Relaxed structures: Zr3Sn

In Zr3Sn, every Sn atom was replaced by Ga or Cd. Each began in the structure of Zr3Sn, and the atoms and the lattice relaxed within its symmetry.

Zr3Sn (Pm-3m), relaxed in PBEsol+SOC (VASP):
{"group": "Pm-3m", "cell": {"a": 4.412}, "sites": [["Sn", "1a", 0, 0, 0], ["Zr", "3c", 0, 0.5, 0.5]]}

Zr3Sn (Pm-3m), relaxed in SCAN+rVV10 (VASP):
{"group": "Pm-3m", "cell": {"a": 4.444}, "sites": [["Sn", "1a", 0, 0, 0], ["Zr", "3c", 0, 0.5, 0.5]]}

Zr3Sn (Pm-3m), relaxed in MS2 (VASP):
{"group": "Pm-3m", "cell": {"a": 4.443}, "sites": [["Sn", "1a", 0, 0, 0], ["Zr", "3c", 0, 0.5, 0.5]]}

Zr3Sn (Pm-3m), relaxed in HISS (our DFT code):
{"group": "Pm-3m", "cell": {"a": 4.466}, "sites": [["Sn", "1a", 0, 0, 0], ["Zr", "3c", 0, 0.5, 0.5]]}

Zr3Ga (Pm-3m), relaxed in PBEsol+SOC (VASP):
{"group": "Pm-3m", "cell": {"a": 4.295}, "sites": [["Ga", "1a", 0, 0, 0], ["Zr", "3c", 0, 0.5, 0.5]]}

Zr3Ga (Pm-3m), relaxed in SCAN+rVV10 (VASP):
{"group": "Pm-3m", "cell": {"a": 4.327}, "sites": [["Ga", "1a", 0, 0, 0], ["Zr", "3c", 0, 0.5, 0.5]]}

Zr3Ga (Pm-3m), relaxed in MS2 (VASP):
{"group": "Pm-3m", "cell": {"a": 4.329}, "sites": [["Ga", "1a", 0, 0, 0], ["Zr", "3c", 0, 0.5, 0.5]]}

Zr3Ga (Pm-3m), relaxed in HISS (our DFT code):
{"group": "Pm-3m", "cell": {"a": 4.348}, "sites": [["Ga", "1a", 0, 0, 0], ["Zr", "3c", 0, 0.5, 0.5]]}

Zr3Ga (Pm-3m), relaxed in HSE06 (our DFT code):
{"group": "Pm-3m", "cell": {"a": 4.343}, "sites": [["Ga", "1a", 0, 0, 0], ["Zr", "3c", 0, 0.5, 0.5]]}

Zr3Cd (Pm-3m), relaxed in r2SCAN (our DFT code):
{"group": "Pm-3m", "cell": {"a": 4.452}, "sites": [["Cd", "1a", 0, 0, 0], ["Zr", "3c", 0, 0.5, 0.5]]}

Zr3Cd (Pm-3m), relaxed in PBEsol+SOC (VASP):
{"group": "Pm-3m", "cell": {"a": 4.395}, "sites": [["Cd", "1a", 0, 0, 0], ["Zr", "3c", 0, 0.5, 0.5]]}

Zr3Cd (Pm-3m), relaxed in SCAN+rVV10 (VASP):
{"group": "Pm-3m", "cell": {"a": 4.428}, "sites": [["Cd", "1a", 0, 0, 0], ["Zr", "3c", 0, 0.5, 0.5]]}

Zr3Cd (Pm-3m), relaxed in MS2 (VASP):
{"group": "Pm-3m", "cell": {"a": 4.429}, "sites": [["Cd", "1a", 0, 0, 0], ["Zr", "3c", 0, 0.5, 0.5]]}

Zr3Cd (Pm-3m), relaxed in HISS (our DFT code):
{"group": "Pm-3m", "cell": {"a": 4.463}, "sites": [["Cd", "1a", 0, 0, 0], ["Zr", "3c", 0, 0.5, 0.5]]}

Zr3Cd (Pm-3m), relaxed in HSE06 (our DFT code):
{"group": "Pm-3m", "cell": {"a": 4.454}, "sites": [["Cd", "1a", 0, 0, 0], ["Zr", "3c", 0, 0.5, 0.5]]}

Zr3Ga (Pm-3m), held on the lattice of Zr3Sn, relaxed in r2SCAN (our DFT code):
{"group": "Pm-3m", "cell": {"a": 4.468}, "sites": [["Ga", "1a", 0, 0, 0], ["Zr", "3c", 0, 0.5, 0.5]]}

Zr3Ga (Pm-3m), held on the lattice of Zr3Sn, relaxed in PBEsol (our DFT code):
{"group": "Pm-3m", "cell": {"a": 4.412}, "sites": [["Ga", "1a", 0, 0, 0], ["Zr", "3c", 0, 0.5, 0.5]]}

Zr3Ga (Pm-3m), held on the lattice of Zr3Sn, relaxed in PBEsol+SOC (VASP):
{"group": "Pm-3m", "cell": {"a": 4.412}, "sites": [["Ga", "1a", 0, 0, 0], ["Zr", "3c", 0, 0.5, 0.5]]}

Zr3Ga (Pm-3m), held on the lattice of Zr3Sn, relaxed in SCAN+rVV10 (VASP):
{"group": "Pm-3m", "cell": {"a": 4.444}, "sites": [["Ga", "1a", 0, 0, 0], ["Zr", "3c", 0, 0.5, 0.5]]}

Zr3Ga (Pm-3m), held on the lattice of Zr3Sn, relaxed in MS2 (VASP):
{"group": "Pm-3m", "cell": {"a": 4.443}, "sites": [["Ga", "1a", 0, 0, 0], ["Zr", "3c", 0, 0.5, 0.5]]}

Zr3Ga (Pm-3m), held on the lattice of Zr3Sn, relaxed in HISS (our DFT code):
{"group": "Pm-3m", "cell": {"a": 4.466}, "sites": [["Ga", "1a", 0, 0, 0], ["Zr", "3c", 0, 0.5, 0.5]]}

Zr3Ga (Pm-3m), held on the lattice of Zr3Sn, relaxed in HSE06 (our DFT code):
{"group": "Pm-3m", "cell": {"a": 4.46}, "sites": [["Ga", "1a", 0, 0, 0], ["Zr", "3c", 0, 0.5, 0.5]]}
